Relaxed structures: WPt9In2

One point defect at a time was put into WPt9In2: In vacancy; Pt-on-In antisite; Pt vacancy (site 2 of 4). The perfect cell has 24 atoms. Its lattice was held, and the atoms relaxed.

A neutral In vacancy in WPt9In2 (P4/mmm), 24-atom cell, relaxed in r2SCAN:
{"group": "I4mm", "cell": {"a": 5.64, "c": 23.987}, "sites": [["In", "2a", 0, 0, 0.331], ["In", "2a", 0, 0, 0.6676], ["In", "2a", 0, 0, 0.8273], ["Pt", "4b", 0, 0.5, 0.0017], ["Pt", "4b", 0, 0.5, 0.1645], ["Pt", "4b", 0, 0.5, 0.3353], ["Pt", "8c", 0.244, 0.244, 0.2461], ["Pt", "8c", 0.2478, 0.2478, 0.0807], ["Pt", "8c", 0.2494, 0.2494, 0.9228], ["W", "2a", 0, 0, 0.0032], ["W", "2a", 0, 0, 0.5021]]}

A neutral In vacancy in WPt9In2 (P4/mmm), 24-atom cell, relaxed in PBEsol:
{"group": "I4mm", "cell": {"a": 5.608, "c": 23.888}, "sites": [["In", "2a", 0, 0, 0.3312], ["In", "2a", 0, 0, 0.6675], ["In", "2a", 0, 0, 0.8275], ["Pt", "4b", 0, 0.5, 0.0017], ["Pt", "4b", 0, 0.5, 0.1646], ["Pt", "4b", 0, 0.5, 0.3351], ["Pt", "8c", 0.2439, 0.2439, 0.2461], ["Pt", "8c", 0.2475, 0.2475, 0.081], ["Pt", "8c", 0.2494, 0.2494, 0.9225], ["W", "2a", 0, 0, 0.003], ["W", "2a", 0, 0, 0.5021]]}

A neutral Pt-on-In antisite in WPt9In2 (P4/mmm), 24-atom cell, relaxed in r2SCAN:
{"group": "I4mm", "cell": {"a": 5.64, "c": 23.987}, "sites": [["In", "2a", 0, 0, 0.3328], ["In", "2a", 0, 0, 0.6678], ["In", "2a", 0, 0, 0.8303], ["Pt", "2a", 0, 0, 0.1641], ["Pt", "4b", 0, 0.5, 0.0003], ["Pt", "4b", 0, 0.5, 0.1647], ["Pt", "4b", 0, 0.5, 0.3361], ["Pt", "8c", 0.2475, 0.2475, 0.2492], ["Pt", "8c", 0.2491, 0.2491, 0.9222], ["Pt", "8c", 0.2496, 0.2496, 0.0784], ["W", "2a", 0, 0, 0.0007], ["W", "2a", 0, 0, 0.5025]]}

A neutral Pt-on-In antisite in WPt9In2 (P4/mmm), 24-atom cell, relaxed in PBEsol:
{"group": "I4mm", "cell": {"a": 5.608, "c": 23.888}, "sites": [["In", "2a", 0, 0, 0.3329], ["In", "2a", 0, 0, 0.6676], ["In", "2a", 0, 0, 0.8305], ["Pt", "2a", 0, 0, 0.1644], ["Pt", "4b", 0, 0.5, 0.0004], ["Pt", "4b", 0, 0.5, 0.1648], ["Pt", "4b", 0, 0.5, 0.3359], ["Pt", "8c", 0.2474, 0.2474, 0.2491], ["Pt", "8c", 0.2491, 0.2491, 0.922], ["Pt", "8c", 0.2494, 0.2494, 0.0789], ["W", "2a", 0, 0, 0.0008], ["W", "2a", 0, 0, 0.5022]]}

A neutral Pt vacancy (site 2 of 4) in WPt9In2 (P4/mmm), 24-atom cell, relaxed in r2SCAN:
{"group": "Fmmm", "cell": {"a": 7.976, "b": 7.976, "c": 23.987}, "sites": [["In", "16m", 0, 0.2325, 0.4216], ["Pt", "4a", 0, 0, 0], ["Pt", "8d", 0.25, 0, 0.25], ["Pt", "8e", 0.25, 0.25, 0], ["Pt", "8i", 0, 0, 0.1728], ["Pt", "8i", 0, 0, 0.3289], ["Pt", "16j", 0.25, 0.25, 0.1712], ["Pt", "16n", 0.2415, 0, 0.0854], ["W", "8c", 0, 0.25, 0.25]]}

A neutral Pt vacancy (site 2 of 4) in WPt9In2 (P4/mmm), 24-atom cell, relaxed in PBEsol:
{"group": "Fmmm", "cell": {"a": 7.931, "b": 7.931, "c": 23.888}, "sites": [["In", "16m", 0, 0.2314, 0.4216], ["Pt", "4a", 0, 0, 0], ["Pt", "8d", 0.25, 0, 0.25], ["Pt", "8e", 0.25, 0.25, 0], ["Pt", "8i", 0, 0, 0.1725], ["Pt", "8i", 0, 0, 0.3291], ["Pt", "16j", 0.25, 0.25, 0.171], ["Pt", "16n", 0.2399, 0, 0.0855], ["W", "8c", 0, 0.25, 0.25]]}
